Relaxed structures: MnAgIn2Te4

In MnAgIn2Te4, one Mn atom in 4 was replaced by Fe, Mo or Re. All runs used one cell of 32 atoms, in which the atoms and the lattice relaxed.

MnAgIn2Te4 (I-42m), spin-polarized, relaxed in r2SCAN:
{"group": "I-42m", "cell": {"a": 6.626, "c": 12.646}, "sites": [["Ag", "2a", 0, 0, 0], ["In", "4d", 0, 0.5, 0.25], ["Mn", "2b", 0, 0, 0.5], ["Te", "8i", 0.244, 0.244, 0.6162]]}

Fe substituting for Mn in MnAgIn2Te4 (I-42m), 1 in 4, spin-polarized, relaxed in r2SCAN:
{"group": "I-4m2", "cell": {"a": 9.324, "c": 25.266}, "sites": [["Ag", "4e", 0, 0, 0.25], ["Ag", "4f", 0, 0.5, 0.5019], ["Fe", "2b", 0, 0, 0.5], ["In", "16j", 0.2457, 0.2498, 0.6236], ["Mn", "2a", 0, 0, 0], ["Mn", "2c", 0, 0.5, 0.25], ["Mn", "2d", 0, 0.5, 0.75], ["Te", "8i", 0, 0.2369, 0.5552], ["Te", "8i", 0, 0.2454, 0.0587], ["Te", "8i", 0, 0.2554, 0.309], ["Te", "8i", 0, 0.2557, 0.809]]}

Fe substituting for Mn in MnAgIn2Te4 (I-42m), 1 in 4, spin-polarized, relaxed in PBEsol:
{"group": "I-4m2", "cell": {"a": 9.135, "c": 25.051}, "sites": [["Ag", "4e", 0, 0, 0.2501], ["Ag", "4f", 0, 0.5, 0.5015], ["Fe", "2b", 0, 0, 0.5], ["In", "16j", 0.2459, 0.2501, 0.6238], ["Mn", "2a", 0, 0, 0], ["Mn", "2c", 0, 0.5, 0.25], ["Mn", "2d", 0, 0.5, 0.75], ["Te", "8i", 0, 0.2336, 0.5531], ["Te", "8i", 0, 0.2438, 0.0568], ["Te", "8i", 0, 0.2575, 0.3072], ["Te", "8i", 0, 0.2578, 0.8069]]}

Mo substituting for Mn in MnAgIn2Te4 (I-42m), 1 in 4, spin-polarized, relaxed in r2SCAN:
{"group": "I-4m2", "cell": {"a": 9.319, "c": 25.619}, "sites": [["Ag", "4e", 0, 0, 0.2546], ["Ag", "4f", 0, 0.5, 0.0032], ["In", "16j", 0.2452, 0.2545, 0.625], ["Mn", "2a", 0, 0, 0], ["Mn", "2c", 0, 0.5, 0.25], ["Mn", "2d", 0, 0.5, 0.75], ["Mo", "2b", 0, 0, 0.5], ["Te", "8i", 0, 0.2428, 0.0601], ["Te", "8i", 0, 0.2431, 0.5551], ["Te", "8i", 0, 0.2519, 0.8059], ["Te", "8i", 0, 0.2579, 0.3108]]}

Mo substituting for Mn in MnAgIn2Te4 (I-42m), 1 in 4, spin-polarized, relaxed in PBEsol:
{"group": "I-4m2", "cell": {"a": 9.208, "c": 25.097}, "sites": [["Ag", "4e", 0, 0, 0.2523], ["Ag", "4f", 0, 0.5, 0.0017], ["In", "16j", 0.2476, 0.2511, 0.8747], ["Mn", "2a", 0, 0, 0], ["Mn", "2c", 0, 0.5, 0.25], ["Mn", "2d", 0, 0.5, 0.75], ["Mo", "2b", 0, 0, 0.5], ["Te", "8i", 0, 0.2383, 0.5537], ["Te", "8i", 0, 0.2426, 0.0571], ["Te", "8i", 0, 0.2564, 0.8047], ["Te", "8i", 0, 0.2587, 0.3076]]}

Re substituting for Mn in MnAgIn2Te4 (I-42m), 1 in 4, spin-polarized, relaxed in r2SCAN:
{"group": "I-4m2", "cell": {"a": 9.29, "c": 25.678}, "sites": [["Ag", "4e", 0, 0, 0.2553], ["Ag", "4f", 0, 0.5, 0.0023], ["In", "16j", 0.2433, 0.2553, 0.6241], ["Mn", "2a", 0, 0, 0], ["Mn", "2c", 0, 0.5, 0.25], ["Mn", "2d", 0, 0.5, 0.75], ["Re", "2b", 0, 0, 0.5], ["Te", "8i", 0, 0.2329, 0.5518], ["Te", "8i", 0, 0.2442, 0.0601], ["Te", "8i", 0, 0.2516, 0.8059], ["Te", "8i", 0, 0.2581, 0.3119]]}

Re substituting for Mn in MnAgIn2Te4 (I-42m), 1 in 4, spin-polarized, relaxed in PBEsol:
{"group": "I-4m2", "cell": {"a": 9.168, "c": 25.261}, "sites": [["Ag", "4e", 0, 0, 0.2537], ["Ag", "4f", 0, 0.5, 0.0009], ["In", "16j", 0.2458, 0.2527, 0.8752], ["Mn", "2a", 0, 0, 0], ["Mn", "2c", 0, 0.5, 0.25], ["Mn", "2d", 0, 0.5, 0.75], ["Re", "2b", 0, 0, 0.5], ["Te", "8i", 0, 0.2347, 0.5527], ["Te", "8i", 0, 0.2436, 0.0574], ["Te", "8i", 0, 0.2551, 0.8043], ["Te", "8i", 0, 0.2591, 0.309]]}
